Relaxed structures: Y2Sc3

In Y2Sc3, one Sc atom in 15 (next to 8 Sc and 4 Y) was replaced by Hf, Ta or W. All runs used one cell of 25 atoms, in which the atoms and the lattice relaxed.

Hf substituting for Sc (next to 8 Sc and 4 Y) in Y2Sc3 (I4/mmm), 1 in 15, relaxed in PBEsol:
{"group": "I4", "cell": {"a": 7.494, "c": 23.346}, "sites": [["Hf", "2a", 0, 0, 0.2069], ["Sc", "2a", 0, 0, 0.3937], ["Sc", "2a", 0, 0, 0.7992], ["Sc", "8c", 0.0977, 0.2934, 0.2986], ["Sc", "8c", 0.0992, 0.3, 0.8923], ["Sc", "8c", 0.1075, 0.3027, 0.7077], ["Y", "2a", 0, 0, 0.6058], ["Y", "2a", 0, 0, 0.9939], ["Y", "8c", 0.0988, 0.2973, 0.1071], ["Y", "8c", 0.0995, 0.3001, 0.4944]]}

Hf substituting for Sc (next to 8 Sc and 4 Y) in Y2Sc3 (I4/mmm), 1 in 15, relaxed in r2SCAN (doubtful: it relaxed to a cell whose proportions differ from the given one's by over 8%):
{"group": "I4", "cell": {"a": 7.902, "c": 22.464}, "sites": [["Hf", "2a", 0, 0, 0.2085], ["Sc", "2a", 0, 0, 0.3917], ["Sc", "2a", 0, 0, 0.7938], ["Sc", "8c", 0.0958, 0.2985, 0.8875], ["Sc", "8c", 0.0983, 0.2883, 0.2996], ["Sc", "8c", 0.108, 0.3104, 0.7123], ["Y", "2a", 0, 0, 0.6133], ["Y", "2a", 0, 0, 0.9902], ["Y", "8c", 0.0993, 0.2996, 0.4912], ["Y", "8c", 0.1006, 0.2967, 0.1101]]}

Ta substituting for Sc (next to 8 Sc and 4 Y) in Y2Sc3 (I4/mmm), 1 in 15, relaxed in PBEsol:
{"group": "I4", "cell": {"a": 7.476, "c": 23.197}, "sites": [["Sc", "2a", 0, 0, 0.394], ["Sc", "2a", 0, 0, 0.798], ["Sc", "8c", 0.0959, 0.2878, 0.2968], ["Sc", "8c", 0.0989, 0.3001, 0.8917], ["Sc", "8c", 0.1131, 0.3053, 0.7078], ["Ta", "2a", 0, 0, 0.2074], ["Y", "2a", 0, 0, 0.6066], ["Y", "2a", 0, 0, 0.9934], ["Y", "8c", 0.0974, 0.2946, 0.1091], ["Y", "8c", 0.0995, 0.3002, 0.4948]]}

W substituting for Sc (next to 8 Sc and 4 Y) in Y2Sc3 (I4/mmm), 1 in 15, relaxed in PBEsol:
{"group": "I4", "cell": {"a": 7.485, "c": 22.941}, "sites": [["Sc", "2a", 0, 0, 0.1967], ["Sc", "2a", 0, 0, 0.7938], ["Sc", "8c", 0.0941, 0.2844, 0.6952], ["Sc", "8c", 0.0988, 0.3001, 0.2908], ["Sc", "8c", 0.116, 0.3058, 0.1081], ["W", "2a", 0, 0, 0.6083], ["Y", "2a", 0, 0, 0.0075], ["Y", "2a", 0, 0, 0.393], ["Y", "8c", 0.096, 0.2928, 0.5109], ["Y", "8c", 0.0997, 0.3004, 0.8952]]}
